Relaxed structures: HfZr5Rh4Cu2

Biaxial strain was applied to HfZr5Rh4Cu2 in the (110) plane. Positive strain is tensile. Indices refer to the conventional cell of the ordered crystal (I4mm). On the tetragonal axes of the simpler crystal in which Zr and Hf aren't told apart, (110) is of the type {100}. The atoms and the rest of the lattice relaxed, so that the only stress is the imposed one.

HfZr5Rh4Cu2 (I4mm), relaxed in r2SCAN+SOC:
{"group": "I4mm", "cell": {"a": 4.659, "c": 19.281}, "sites": [["Cu", "4b", 0, 0.5, 0.2534], ["Hf", "2a", 0, 0, 0.8332], ["Rh", "4b", 0, 0.5, 0.0821], ["Rh", "4b", 0, 0.5, 0.4149], ["Zr", "2a", 0, 0, 0.1663], ["Zr", "2a", 0, 0, 0.3322], ["Zr", "2a", 0, 0, 0.5001], ["Zr", "2a", 0, 0, 0.6677], ["Zr", "2a", 0, 0, 0.9998]]}

HfZr5Rh4Cu2 (I4mm), relaxed in HISS:
{"group": "I4mm", "cell": {"a": 4.629, "c": 19.451}, "sites": [["Cu", "4b", 0, 0.5, 0.2535], ["Hf", "2a", 0, 0, 0.8335], ["Rh", "4b", 0, 0.5, 0.0797], ["Rh", "4b", 0, 0.5, 0.4168], ["Zr", "2a", 0, 0, 0.1663], ["Zr", "2a", 0, 0, 0.3324], ["Zr", "2a", 0, 0, 0.5002], ["Zr", "2a", 0, 0, 0.6677], ["Zr", "2a", 0, 0, 0.9999]]}

HfZr5Rh4Cu2 (I4mm), relaxed in HSE06:
{"group": "I4mm", "cell": {"a": 4.647, "c": 19.344}, "sites": [["Cu", "4b", 0, 0.5, 0.2528], ["Hf", "2a", 0, 0, 0.8336], ["Rh", "4b", 0, 0.5, 0.0806], ["Rh", "4b", 0, 0.5, 0.4166], ["Zr", "2a", 0, 0, 0], ["Zr", "2a", 0, 0, 0.1661], ["Zr", "2a", 0, 0, 0.3327], ["Zr", "2a", 0, 0, 0.5003], ["Zr", "2a", 0, 0, 0.6673]]}

HfZr5Rh4Cu2 (I4mm), +1.5% biaxial strain in the (110) plane, relaxed in r2SCAN:
{"group": "Fmm2", "cell": {"a": 6.45, "b": 6.697, "c": 19.521}, "sites": [["Cu", "8b", 0.25, 0.25, 0.2465], ["Hf", "4a", 0, 0, 0.1666], ["Rh", "8b", 0.25, 0.25, 0.0852], ["Rh", "8b", 0.25, 0.25, 0.418], ["Zr", "4a", 0, 0, 0.0002], ["Zr", "4a", 0, 0, 0.3323], ["Zr", "4a", 0, 0, 0.4998], ["Zr", "4a", 0, 0, 0.6677], ["Zr", "4a", 0, 0, 0.8338]]}

HfZr5Rh4Cu2 (I4mm), +1.5% biaxial strain in the (110) plane, relaxed in PBEsol:
{"group": "Fmm2", "cell": {"a": 6.417, "b": 6.673, "c": 19.192}, "sites": [["Cu", "8b", 0.25, 0.25, 0.2473], ["Hf", "4a", 0, 0, 0.1666], ["Rh", "8b", 0.25, 0.25, 0.0851], ["Rh", "8b", 0.25, 0.25, 0.4173], ["Zr", "4a", 0, 0, 0.0001], ["Zr", "4a", 0, 0, 0.3327], ["Zr", "4a", 0, 0, 0.4998], ["Zr", "4a", 0, 0, 0.6674], ["Zr", "4a", 0, 0, 0.8338]]}

HfZr5Rh4Cu2 (I4mm), +1.5% biaxial strain in the (110) plane, relaxed in r2SCAN+SOC:
{"group": "Fmm2", "cell": {"a": 6.447, "b": 6.688, "c": 19.57}, "sites": [["Cu", "8b", 0.25, 0.25, 0.2463], ["Hf", "4a", 0, 0, 0.1665], ["Rh", "8b", 0.25, 0.25, 0.0852], ["Rh", "8b", 0.25, 0.25, 0.4182], ["Zr", "4a", 0, 0, 0.0003], ["Zr", "4a", 0, 0, 0.3323], ["Zr", "4a", 0, 0, 0.4998], ["Zr", "4a", 0, 0, 0.6677], ["Zr", "4a", 0, 0, 0.8339]]}

HfZr5Rh4Cu2 (I4mm), +1.5% biaxial strain in the (110) plane, relaxed in HISS:
{"group": "Fmm2", "cell": {"a": 6.394, "b": 6.645, "c": 19.741}, "sites": [["Cu", "8b", 0.25, 0.25, 0.2462], ["Hf", "4a", 0, 0, 0.166], ["Rh", "8b", 0.25, 0.25, 0.0834], ["Rh", "8b", 0.25, 0.25, 0.4206], ["Zr", "4a", 0, 0, 0.0001], ["Zr", "4a", 0, 0, 0.3321], ["Zr", "4a", 0, 0, 0.4998], ["Zr", "4a", 0, 0, 0.6676], ["Zr", "4a", 0, 0, 0.8339]]}

HfZr5Rh4Cu2 (I4mm), +1.5% biaxial strain in the (110) plane, relaxed in HSE06:
{"group": "Fmm2", "cell": {"a": 6.43, "b": 6.671, "c": 19.632}, "sites": [["Cu", "8b", 0.25, 0.25, 0.2469], ["Hf", "4a", 0, 0, 0.1659], ["Rh", "8b", 0.25, 0.25, 0.0837], ["Rh", "8b", 0.25, 0.25, 0.4196], ["Zr", "4a", 0, 0, 0.3327], ["Zr", "4a", 0, 0, 0.4997], ["Zr", "4a", 0, 0, 0.6672], ["Zr", "4a", 0, 0, 0.8341], ["Zr", "4a", 0, 0, 0]]}

HfZr5Rh4Cu2 (I4mm), +3% biaxial strain in the (110) plane, relaxed in r2SCAN:
{"group": "Fmm2", "cell": {"a": 6.3, "b": 6.796, "c": 19.809}, "sites": [["Cu", "8b", 0.25, 0.25, 0.2462], ["Hf", "4a", 0, 0, 0.1663], ["Rh", "8b", 0.25, 0.25, 0.0852], ["Rh", "8b", 0.25, 0.25, 0.4185], ["Zr", "4a", 0, 0, 0.0003], ["Zr", "4a", 0, 0, 0.3322], ["Zr", "4a", 0, 0, 0.4999], ["Zr", "4a", 0, 0, 0.6676], ["Zr", "4a", 0, 0, 0.8338]]}

HfZr5Rh4Cu2 (I4mm), +3% biaxial strain in the (110) plane, relaxed in PBEsol:
{"group": "Fmm2", "cell": {"a": 6.26, "b": 6.771, "c": 19.476}, "sites": [["Cu", "8b", 0.25, 0.25, 0.2472], ["Hf", "4a", 0, 0, 0.1665], ["Rh", "8b", 0.25, 0.25, 0.085], ["Rh", "8b", 0.25, 0.25, 0.4177], ["Zr", "4a", 0, 0, 0.0002], ["Zr", "4a", 0, 0, 0.3325], ["Zr", "4a", 0, 0, 0.4998], ["Zr", "4a", 0, 0, 0.6674], ["Zr", "4a", 0, 0, 0.8338]]}

HfZr5Rh4Cu2 (I4mm), +3% biaxial strain in the (110) plane, relaxed in r2SCAN+SOC:
{"group": "Fmm2", "cell": {"a": 6.292, "b": 6.786, "c": 19.859}, "sites": [["Cu", "8b", 0.25, 0.25, 0.246], ["Hf", "4a", 0, 0, 0.1662], ["Rh", "8b", 0.25, 0.25, 0.0853], ["Rh", "8b", 0.25, 0.25, 0.4186], ["Zr", "4a", 0, 0, 0.0003], ["Zr", "4a", 0, 0, 0.3321], ["Zr", "4a", 0, 0, 0.4999], ["Zr", "4a", 0, 0, 0.6677], ["Zr", "4a", 0, 0, 0.8339]]}

HfZr5Rh4Cu2 (I4mm), +3% biaxial strain in the (110) plane, relaxed in HISS:
{"group": "Fmm2", "cell": {"a": 6.233, "b": 6.743, "c": 20.033}, "sites": [["Cu", "8b", 0.25, 0.25, 0.2462], ["Hf", "4a", 0, 0, 0.1656], ["Rh", "8b", 0.25, 0.25, 0.083], ["Rh", "8b", 0.25, 0.25, 0.4211], ["Zr", "4a", 0, 0, 0.0003], ["Zr", "4a", 0, 0, 0.3319], ["Zr", "4a", 0, 0, 0.4999], ["Zr", "4a", 0, 0, 0.6677], ["Zr", "4a", 0, 0, 0.834]]}

HfZr5Rh4Cu2 (I4mm), +3% biaxial strain in the (110) plane, relaxed in HSE06:
{"group": "Fmm2", "cell": {"a": 6.261, "b": 6.77, "c": 19.922}, "sites": [["Cu", "8b", 0.25, 0.25, 0.2468], ["Hf", "4a", 0, 0, 0.1657], ["Rh", "8b", 0.25, 0.25, 0.0833], ["Rh", "8b", 0.25, 0.25, 0.4201], ["Zr", "4a", 0, 0, 0.0001], ["Zr", "4a", 0, 0, 0.3325], ["Zr", "4a", 0, 0, 0.4999], ["Zr", "4a", 0, 0, 0.6673], ["Zr", "4a", 0, 0, 0.8341]]}

HfZr5Rh4Cu2 (I4mm), +4.5% biaxial strain in the (110) plane, relaxed in r2SCAN:
{"group": "Fmm2", "cell": {"a": 6.164, "b": 6.894, "c": 20.098}, "sites": [["Cu", "8b", 0.25, 0.25, 0.2462], ["Hf", "4a", 0, 0, 0.166], ["Rh", "8b", 0.25, 0.25, 0.085], ["Rh", "8b", 0.25, 0.25, 0.4187], ["Zr", "4a", 0, 0, 0.0005], ["Zr", "4a", 0, 0, 0.3322], ["Zr", "4a", 0, 0, 0.5], ["Zr", "4a", 0, 0, 0.6675], ["Zr", "4a", 0, 0, 0.834]]}

HfZr5Rh4Cu2 (I4mm), +4.5% biaxial strain in the (110) plane, relaxed in PBEsol:
{"group": "Fmm2", "cell": {"a": 6.113, "b": 6.87, "c": 19.759}, "sites": [["Cu", "8b", 0.25, 0.25, 0.2471], ["Hf", "4a", 0, 0, 0.1663], ["Rh", "8b", 0.25, 0.25, 0.0849], ["Rh", "8b", 0.25, 0.25, 0.4178], ["Zr", "4a", 0, 0, 0.0003], ["Zr", "4a", 0, 0, 0.3325], ["Zr", "4a", 0, 0, 0.5], ["Zr", "4a", 0, 0, 0.6674], ["Zr", "4a", 0, 0, 0.8338]]}

HfZr5Rh4Cu2 (I4mm), +4.5% biaxial strain in the (110) plane, relaxed in r2SCAN+SOC:
{"group": "Fmm2", "cell": {"a": 6.166, "b": 6.885, "c": 20.148}, "sites": [["Cu", "8b", 0.25, 0.25, 0.2459], ["Hf", "4a", 0, 0, 0.1658], ["Rh", "8b", 0.25, 0.25, 0.0851], ["Rh", "8b", 0.25, 0.25, 0.4189], ["Zr", "4a", 0, 0, 0.0005], ["Zr", "4a", 0, 0, 0.3322], ["Zr", "4a", 0, 0, 0.5], ["Zr", "4a", 0, 0, 0.6675], ["Zr", "4a", 0, 0, 0.8342]]}

HfZr5Rh4Cu2 (I4mm), +4.5% biaxial strain in the (110) plane, relaxed in HISS:
{"group": "Fmm2", "cell": {"a": 6.145, "b": 6.842, "c": 20.324}, "sites": [["Cu", "8b", 0.25, 0.25, 0.2462], ["Hf", "4a", 0, 0, 0.1647], ["Rh", "8b", 0.25, 0.25, 0.0824], ["Rh", "8b", 0.25, 0.25, 0.4219], ["Zr", "4a", 0, 0, 0.0003], ["Zr", "4a", 0, 0, 0.3327], ["Zr", "4a", 0, 0, 0.4998], ["Zr", "4a", 0, 0, 0.6667], ["Zr", "4a", 0, 0, 0.8347]]}

HfZr5Rh4Cu2 (I4mm), +4.5% biaxial strain in the (110) plane, relaxed in HSE06:
{"group": "Fmm2", "cell": {"a": 6.147, "b": 6.868, "c": 20.212}, "sites": [["Cu", "8b", 0.25, 0.25, 0.2468], ["Hf", "4a", 0, 0, 0.1649], ["Rh", "8b", 0.25, 0.25, 0.0825], ["Rh", "8b", 0.25, 0.25, 0.4208], ["Zr", "4a", 0, 0, 0.0004], ["Zr", "4a", 0, 0, 0.3331], ["Zr", "4a", 0, 0, 0.5], ["Zr", "4a", 0, 0, 0.6666], ["Zr", "4a", 0, 0, 0.8348]]}

HfZr5Rh4Cu2 (I4mm), +4.5% biaxial strain in the (110) plane, other dimensions held, relaxed in r2SCAN:
{"group": "Fmm2", "cell": {"a": 6.598, "b": 6.894, "c": 20.098}, "sites": [["Cu", "8b", 0.25, 0.25, 0.2442], ["Hf", "4a", 0, 0, 0.1651], ["Rh", "8b", 0.25, 0.25, 0.0857], ["Rh", "8b", 0.25, 0.25, 0.4199], ["Zr", "4a", 0, 0, 0.0002], ["Zr", "4a", 0, 0, 0.3334], ["Zr", "4a", 0, 0, 0.4996], ["Zr", "4a", 0, 0, 0.6666], ["Zr", "4a", 0, 0, 0.8353]]}

HfZr5Rh4Cu2 (I4mm), +4.5% biaxial strain in the (110) plane, other dimensions held, relaxed in PBEsol:
{"group": "Fmm2", "cell": {"a": 6.574, "b": 6.87, "c": 19.759}, "sites": [["Cu", "8b", 0.25, 0.25, 0.2455], ["Hf", "4a", 0, 0, 0.1652], ["Rh", "8b", 0.25, 0.25, 0.0855], ["Rh", "8b", 0.25, 0.25, 0.4186], ["Zr", "4a", 0, 0, 0.0001], ["Zr", "4a", 0, 0, 0.334], ["Zr", "4a", 0, 0, 0.4997], ["Zr", "4a", 0, 0, 0.6663], ["Zr", "4a", 0, 0, 0.8354]]}

HfZr5Rh4Cu2 (I4mm), +4.5% biaxial strain in the (110) plane, other dimensions held, relaxed in r2SCAN+SOC:
{"group": "Fmm2", "cell": {"a": 6.589, "b": 6.885, "c": 20.148}, "sites": [["Cu", "8b", 0.25, 0.25, 0.244], ["Hf", "4a", 0, 0, 0.1649], ["Rh", "8b", 0.25, 0.25, 0.0857], ["Rh", "8b", 0.25, 0.25, 0.4202], ["Zr", "4a", 0, 0, 0.0002], ["Zr", "4a", 0, 0, 0.3334], ["Zr", "4a", 0, 0, 0.4996], ["Zr", "4a", 0, 0, 0.6665], ["Zr", "4a", 0, 0, 0.8355]]}

HfZr5Rh4Cu2 (I4mm), +4.5% biaxial strain in the (110) plane, other dimensions held, relaxed in HISS:
{"group": "Fmm2", "cell": {"a": 6.547, "b": 6.842, "c": 20.324}, "sites": [["Cu", "8b", 0.25, 0.25, 0.2428], ["Hf", "4a", 0, 0, 0.164], ["Rh", "8b", 0.25, 0.25, 0.0845], ["Rh", "8b", 0.25, 0.25, 0.4246], ["Zr", "4a", 0, 0, 0.3322], ["Zr", "4a", 0, 0, 0.4993], ["Zr", "4a", 0, 0, 0.6663], ["Zr", "4a", 0, 0, 0.8347], ["Zr", "4a", 0, 0, 0.9998]]}

HfZr5Rh4Cu2 (I4mm), +4.5% biaxial strain in the (110) plane, other dimensions held, relaxed in HSE06:
{"group": "Fmm2", "cell": {"a": 6.573, "b": 6.868, "c": 20.212}, "sites": [["Cu", "8b", 0.25, 0.25, 0.2443], ["Hf", "4a", 0, 0, 0.1641], ["Rh", "8b", 0.25, 0.25, 0.0843], ["Rh", "8b", 0.25, 0.25, 0.4225], ["Zr", "4a", 0, 0, 0.3333], ["Zr", "4a", 0, 0, 0.4993], ["Zr", "4a", 0, 0, 0.666], ["Zr", "4a", 0, 0, 0.8353], ["Zr", "4a", 0, 0, 0.9997]]}
